Monoclinic Mo2Re2S5Se3 from first principles

The starting structure is that of MoS2 (P6_3/mmc), with 3/8 of the S replaced by Se and 1/2 of the Mo replaced by Re in one ordered arrangement.

Method
The geometry is from PBE+D3(BJ) (GPAW, 500 eV cutoff) under symmetry constraints.

Computing times, on virtual CPUs of a shared server
Method | k-points | One run
PBE+D3(BJ) (GPAW) | 6×11×3 | 3 min on 8 CPUs
r2SCAN+rVV10 (VASP) | 6×11×3 | not given
One run is the wall time to compute the 12-atom cell from scratch, at fixed geometry with those k-points, plus any analysis of its bands, orbitals and charges, which differs between methods.

The density of states is a broadened average over interpolated bands, and can be 20% or more from the value at the Fermi level itself. The formation energy's elemental references include the S8 molecule.

Structure
The crystal is monoclinic, Pm (No. 6), with a = 5.492 Å, b = 3.151 Å, c = 12.365 Å, β = 90.3°. Its sites are S 1a (0.166, 0, 0.6195), 1b (0.340, 1/2, 0.3682), 1a (0.169, 0, 0.8836), 1b (0.336, 1/2, 0.1232), 1a (0.838, 0, 0.1158); Se 1b (0.654, 1/2, 0.6165), 1a (0.840, 0, 0.3915), 1b (0.657, 1/2, 0.8870); Mo 1b (0.687, 1/2, 0.2452), 1a (0.850, 0, 0.7517); Re 1a (0.155, 0, 0.2456), 1b (0.308, 1/2, 0.7521).

Properties
Property | PBE+D3(BJ)
Formation energy (eV/atom) | −0.602
Volume per atom (Å³) | 17.83
Density of states within 0.4 eV of E_F (states/eV per atom) | 0.43

It has no band gap in PBE+D3(BJ), and the states at the Fermi level are mainly Re d and Mo d.